Relaxed structures: KGdTe2

Films of KGdTe2 were cut with (10-10) or (11-20) faces. Each has the bulk's composition, and bare surfaces. The in-plane lattice was held at the bulk's, and all atoms relaxed.

The (10-10) surface of KGdTe2 (R-3m), 7.7 Å film, spin-polarized, relaxed in PBEsol:
24
Lattice="24.2708 0 0 0 4.4619 0 0 0 19.4402" pbc="T T F"
Te 1.881 0 5.283
Te 20.078 2.231 6.161
Gd 3.327 2.231 6.418
K 23.437 2.231 7.047
Te 11.468 2.231 7.336
K 8.902 0 7.351
Te 6.046 2.231 7.81
K 15.122 2.231 7.909
Gd 19.724 0 8.067
Te 2.188 2.231 9.129
Gd 4.392 0 9.325
Te 22.278 0 9.677
Te 18.173 2.231 9.763
Gd 11.788 2.231 10.116
Te 13.993 0 10.311
Gd 20.728 2.231 11.374
K 1.059 0 11.531
Te 10.134 0 11.63
Te 4.713 0 12.104
K 7.278 2.231 12.089
K 17.014 0 12.393
Gd 12.854 0 13.022
Te 20.373 0 13.279
Te 14.299 2.231 14.157

The (10-10) surface of KGdTe2 (R-3m), 7.7 Å film, spin-polarized, relaxed in r2SCAN:
24
Lattice="24.51 0 0 0 4.5323 0 0 0 19.4402" pbc="T T F"
Te 1.947 0 5.139
Te 20.202 2.266 6.124
Gd 3.332 2.266 6.338
K 23.63 2.266 6.975
K 8.961 0 7.334
Te 11.542 2.266 7.341
Te 6.073 2.266 7.757
K 15.265 2.266 7.899
Gd 19.891 0 8.043
Te 2.196 2.266 9.085
Gd 4.426 0 9.314
Te 22.485 0 9.63
Te 18.366 2.266 9.811
Gd 11.914 2.266 10.126
Te 14.144 0 10.355
Gd 20.959 2.266 11.397
K 1.075 0 11.541
Te 10.267 0 11.683
Te 4.798 0 12.099
K 7.379 2.266 12.106
K 17.22 0 12.465
Gd 13.008 0 13.103
Te 20.648 0 13.316
Te 14.393 2.266 14.301

The (11-20) surface of KGdTe2 (R-3m), 8.9 Å film, spin-polarized, relaxed in PBEsol:
16
Lattice="8.4905 0.0001 0 -2.3449 7.3639 0 0 0 19.6928" pbc="T T F"
Te 2.016 1.816 6.341
Te 4.13 5.548 6.341
K -1.172 3.682 6.419
Gd 4.245 0 7.006
K 0 0 8.469
Gd 3.073 3.682 8.475
Te 5.545 1.838 8.888
Te 0.601 5.526 8.888
Te 1.773 1.844 10.805
Te 4.372 5.52 10.805
Gd 4.245 0 11.217
K -1.172 3.682 11.224
Gd 3.073 3.682 12.687
K 0 0 13.274
Te 5.302 1.866 13.351
Te 0.843 5.498 13.351

The (11-20) surface of KGdTe2 (R-3m), 8.9 Å film, spin-polarized, relaxed in r2SCAN:
16
Lattice="8.5788 -0.0144 0 -2.3819 7.4801 0 0 0 19.6928" pbc="T T F"
Te 2.043 1.821 6.282
K -1.191 3.74 6.335
Te 4.154 5.645 6.282
Gd 4.289 -0.007 6.992
Gd 3.098 3.733 8.423
K 0 0 8.45
Te 5.6 1.872 8.862
Te 0.597 5.593 8.862
Te 1.788 1.853 10.831
Te 4.409 5.612 10.831
K -1.191 3.74 11.242
Gd 4.289 -0.007 11.27
Gd 3.098 3.733 12.701
K 0 0 13.357
Te 5.345 1.905 13.411
Te 0.852 5.561 13.411
